Crystal record: Cd3GeN (Pm-3m)

This crystal was modelled from Mg3GeN (Pm-3m) by replacing Mg by Cd.

r2SCAN: meta-GGA DFT (our DFT code), gave the structure
HSE06: hybrid DFT (our DFT code), relaxed for itself
PBEsol: plane-wave DFT (our DFT code), relaxed for itself
PET-MAD-S 1.6: machine-learned potential, relaxed for itself

Computing times, on virtual CPUs of a shared AMD EPYC server
Method | k-points | One run
r2SCAN (our DFT code) | 10×10×10 | 36 s on 1 CPU
r2SCAN (VASP) | 10×10×10 | not given
PBEsol (our DFT code) | 10×10×10 | 24 s on 1 CPU
r2SCAN+SOC (our DFT code) | 10×10×10 | 81 s on 1 CPU
HSE06 (our DFT code) | 8×8×8 | 46 s on 6 CPUs
PET-MAD-S 1.6 | n/a | under 1 s on 1 CPU
One run is the wall time to compute the 5-atom cell from scratch, at fixed geometry with those k-points, plus any analysis of its bands, orbitals and charges, which differs between methods.

A machine-learned potential finds that this structure, once disturbed, distorts and gains at least 153 meV per atom. HSE06 tends to make a metal's bands too wide and its moments too large, so a GGA is often nearer to measurement. The density of states is a broadened average over interpolated bands, and can be 20% or more from the value at the Fermi level itself.

{"space_group": "Pm-3m (No. 221)", "abc_angstrom": [4.554, 4.554, 4.554], "angles": [90, 90, 90], "sites": [["N", "1b", 0.5, 0.5, 0.5], ["Cd", "3c", 0, 0.5, 0.5], ["Ge", "1a", 0, 0, 0]]}

Property | Method and value
Formation energy (eV/atom) | r2SCAN gives 0.502, HSE06 gives 0.591, PBEsol gives 0.506, PET-MAD-S 1.6 gives 0.479
Volume per atom (Å³) | r2SCAN gives 18.89, HSE06 gives 19.01, PBEsol gives 18.48, PET-MAD-S 1.6 gives 18.53
Bulk modulus (GPa) | PBEsol gives 83, PET-MAD-S 1.6 gives 83
Density of states at E_F (states/eV per atom) | r2SCAN gives 0.46, HSE06 gives 0.41, PBEsol gives 0.47
Shear modulus (GPa) | PBEsol gives 12, PET-MAD-S 1.6 gives 16
Debye temperature from elasticity (K) | PBEsol gives 160, PET-MAD-S 1.6 gives 183

It has no band gap in r2SCAN. It has none in HSE06 either.

At 0 K, r2SCAN finds it unstable, with imaginary vibration at the zone centre (down to 36i cm⁻¹). In r2SCAN it is unstable against its elements.